Relaxed structures: Cu4ZnSn

In Cu4ZnSn, every Zn atom was replaced by Al or In. Each began in the structure of Cu4ZnSn, and the atoms and the lattice relaxed within its symmetry.

Cu4AlSn (F-43m), relaxed in PBEsol:
{"group": "F-43m", "cell": {"a": 6.926}, "sites": [["Al", "4b", 0, 0, 0.5], ["Cu", "16e", 0.1256, 0.1256, 0.1256], ["Sn", "4d", 0.25, 0.25, 0.75]]}
